Relaxed structures: TaMoS2Se2

In TaMoS2Se2, one Ta atom in 4 was replaced by Fe, Nb or Bi. All runs used one cell of 24 atoms, in which the atoms and the lattice relaxed.

Fe substituting for Ta in TaMoS2Se2 (P-6m2), 1 in 4, relaxed in r2SCAN+D3(BJ) (VASP):
{"group": "P-6m2", "cell": {"a": 6.559, "c": 12.521}, "sites": [["Fe", "1b", 0, 0, 0.5], ["Mo", "1e", "2/3", "1/3", 0], ["Mo", "3j", 0.1666, 0.3333, 0], ["S", "2i", "2/3", "1/3", 0.3761], ["S", "6n", 0.1591, 0.3183, 0.3805], ["Se", "2g", 0, 0, 0.1326], ["Se", "6n", 0.0001, 0.5001, 0.1329], ["Ta", "3k", 0.0023, 0.5012, 0.5]]}

Fe substituting for Ta in TaMoS2Se2 (P-6m2), 1 in 4, relaxed in rev-vdW-DF2 (VASP):
{"group": "P-6m2", "cell": {"a": 6.555, "c": 12.508}, "sites": [["Fe", "1b", 0, 0, 0.5], ["Mo", "1e", "2/3", "1/3", 0], ["Mo", "3j", 0.1666, 0.3332, 0], ["S", "2i", "2/3", "1/3", 0.3744], ["S", "6n", 0.1589, 0.3178, 0.3792], ["Se", "2g", 0, 0, 0.1344], ["Se", "6n", 0.0002, 0.5001, 0.1347], ["Ta", "3k", 0.0012, 0.5006, 0.5]]}

Nb substituting for Ta in TaMoS2Se2 (P-6m2), 1 in 4, relaxed in r2SCAN+D3(BJ) (VASP):
{"group": "P-6m2", "cell": {"a": 6.631, "c": 12.562}, "sites": [["Mo", "1e", "2/3", "1/3", 0], ["Mo", "3j", 0.1668, 0.3335, 0], ["Nb", "1b", 0, 0, 0.5], ["S", "2i", "2/3", "1/3", 0.3799], ["S", "6n", 0.1659, 0.3319, 0.3752], ["Se", "2g", 0, 0, 0.1312], ["Se", "6n", 0.5001, 0.0002, 0.1314], ["Ta", "3k", 0.0116, 0.5058, 0.5]]}

Nb substituting for Ta in TaMoS2Se2 (P-6m2), 1 in 4, relaxed in rev-vdW-DF2 (VASP):
{"group": "P-6m2", "cell": {"a": 6.624, "c": 12.557}, "sites": [["Mo", "1e", "2/3", "1/3", 0], ["Mo", "3j", 0.1667, 0.3335, 0], ["Nb", "1b", 0, 0, 0.5], ["S", "2i", "2/3", "1/3", 0.3773], ["S", "6n", 0.1664, 0.3329, 0.3741], ["Se", "2g", 0, 0, 0.133], ["Se", "6n", 0.5001, 0.0001, 0.1331], ["Ta", "3k", 0.0073, 0.5036, 0.5]]}

Bi substituting for Ta in TaMoS2Se2 (P-6m2), 1 in 4, relaxed in r2SCAN+D3(BJ) (VASP):
{"group": "P-6m2", "cell": {"a": 6.778, "c": 12.558}, "sites": [["Bi", "1b", 0, 0, 0.5], ["Mo", "1e", "2/3", "1/3", 0], ["Mo", "3j", 0.1667, 0.3334, 0], ["S", "2i", "2/3", "1/3", 0.3813], ["S", "6n", 0.1815, 0.363, 0.3701], ["Se", "2g", 0, 0, 0.1297], ["Se", "6n", 0.5003, 0.0005, 0.1294], ["Ta", "3k", 0.0177, 0.5088, 0.5]]}

Bi substituting for Ta in TaMoS2Se2 (P-6m2), 1 in 4, relaxed in rev-vdW-DF2 (VASP):
{"group": "P-6m2", "cell": {"a": 6.78, "c": 12.519}, "sites": [["Bi", "1b", 0, 0, 0.5], ["Mo", "1e", "2/3", "1/3", 0], ["Mo", "3j", 0.1667, 0.3334, 0], ["S", "2i", "2/3", "1/3", 0.3796], ["S", "6n", 0.1822, 0.3644, 0.3685], ["Se", "2g", 0, 0, 0.1316], ["Se", "6n", 0.5003, 0.0006, 0.1313], ["Ta", "3k", 0.0144, 0.5072, 0.5]]}
